Relaxed structures: Ga3BN2As2

In Ga3BN2As2, every Ga atom was replaced by Al or In. Each began in the structure of Ga3BN2As2, and the atoms and the lattice relaxed within its symmetry.

Ga3BN2As2 (Cm), relaxed in OFR2 (VASP):
{"group": "Cm", "cell": {"a": 12.789, "b": 3.437, "c": 5.962, "beta": 117.48}, "sites": [["As", "2a", 0.0705, 0, 0.7382], ["As", "2a", 0.3084, 0.5, 0.107], ["B", "2a", 0.2551, 0, 0.8784], ["Ga", "2a", 0.0155, 0, 0.3088], ["Ga", "2a", 0.2455, 0.5, 0.446], ["Ga", "2a", 0.4831, 0, 0.861], ["N", "2a", 0.0717, 0.5, 0.2376], ["N", "2a", 0.3001, 0, 0.673]]}

Ga3BN2As2 (Cm), relaxed in HSE06 (our DFT code):
{"group": "Cm", "cell": {"a": 12.758, "b": 3.451, "c": 5.959, "beta": 117.34}, "sites": [["As", "2a", 0.0706, 0, 0.7402], ["As", "2a", 0.3079, 0.5, 0.1032], ["B", "2a", 0.2554, 0, 0.8762], ["Ga", "2a", 0.016, 0, 0.3103], ["Ga", "2a", 0.2451, 0.5, 0.4456], ["Ga", "2a", 0.4835, 0, 0.8626], ["N", "2a", 0.0718, 0.5, 0.2395], ["N", "2a", 0.2996, 0, 0.6723]]}

In3BN2As2 (Cm), relaxed in PBEsol (our DFT code):
{"group": "Cm", "cell": {"a": 13.676, "b": 3.629, "c": 6.43, "beta": 116.29}, "sites": [["As", "2a", 0.1996, 0, 0.918], ["As", "2a", 0.4158, 0.5, 0.251], ["B", "2a", 0.242, 0.5, 0.1307], ["In", "2a", 0.016, 0.5, 0.1348], ["In", "2a", 0.2549, 0, 0.556], ["In", "2a", 0.4917, 0.5, 0.6854], ["N", "2a", 0.2008, 0.5, 0.3127], ["N", "2a", 0.4291, 0, 0.7614]]}

In3BN2As2 (Cm), relaxed in OFR2 (VASP):
{"group": "Cm", "cell": {"a": 13.632, "b": 3.667, "c": 6.416, "beta": 116.04}, "sites": [["As", "2a", 0.0823, 0, 0.7483], ["As", "2a", 0.3014, 0.5, 0.0834], ["B", "2a", 0.2571, 0, 0.8704], ["In", "2a", 0.0091, 0, 0.315], ["In", "2a", 0.2454, 0.5, 0.4443], ["In", "2a", 0.4846, 0, 0.8641], ["N", "2a", 0.0707, 0.5, 0.2389], ["N", "2a", 0.2994, 0, 0.6856]]}

In3BN2As2 (Cm), relaxed in HSE06 (our DFT code):
{"group": "Cm", "cell": {"a": 13.552, "b": 3.69, "c": 6.383, "beta": 115.79}, "sites": [["As", "2a", 0.1986, 0, 0.9199], ["As", "2a", 0.4182, 0.5, 0.2496], ["B", "2a", 0.2429, 0.5, 0.1324], ["In", "2a", 0.0145, 0.5, 0.1337], ["In", "2a", 0.255, 0, 0.5565], ["In", "2a", 0.4903, 0.5, 0.6834], ["N", "2a", 0.2011, 0.5, 0.3164], ["N", "2a", 0.4294, 0, 0.7582]]}

In3BN2As2 (Cm), held on the lattice of Ga3BN2As2, relaxed in r2SCAN (our DFT code):
{"group": "Cm", "cell": {"a": 12.783, "b": 3.449, "c": 5.962, "beta": 117.37}, "sites": [["As", "2a", 0.0847, 0, 0.7901], ["As", "2a", 0.3072, 0.5, 0.067], ["B", "2a", 0.2547, 0, 0.8584], ["In", "2a", 0.0177, 0, 0.3484], ["In", "2a", 0.2518, 0.5, 0.4173], ["In", "2a", 0.4723, 0, 0.8647], ["N", "2a", 0.0727, 0.5, 0.2515], ["N", "2a", 0.2889, 0, 0.6526]]}

In3BN2As2 (Cm), held on the lattice of Ga3BN2As2, relaxed in PBEsol (our DFT code):
{"group": "Cm", "cell": {"a": 12.801, "b": 3.424, "c": 5.972, "beta": 117.54}, "sites": [["As", "2a", 0.1861, 0, 0.9496], ["As", "2a", 0.4027, 0.5, 0.1596], ["B", "2a", 0.2439, 0.5, 0.1635], ["In", "2a", 0.0335, 0.5, 0.1324], ["In", "2a", 0.2552, 0, 0.616], ["In", "2a", 0.4789, 0.5, 0.6135], ["N", "2a", 0.2156, 0.5, 0.3755], ["N", "2a", 0.4339, 0, 0.7399]]}

In3BN2As2 (Cm), held on the lattice of Ga3BN2As2, relaxed in HSE06 (our DFT code):
{"group": "Cm", "cell": {"a": 12.757, "b": 3.451, "c": 5.959, "beta": 117.34}, "sites": [["As", "2a", 0.0836, 0, 0.7842], ["As", "2a", 0.3054, 0.5, 0.0676], ["B", "2a", 0.2548, 0, 0.8601], ["In", "2a", 0.0165, 0, 0.3433], ["In", "2a", 0.2518, 0.5, 0.4215], ["In", "2a", 0.4742, 0, 0.8656], ["N", "2a", 0.0729, 0.5, 0.2516], ["N", "2a", 0.2908, 0, 0.656]]}
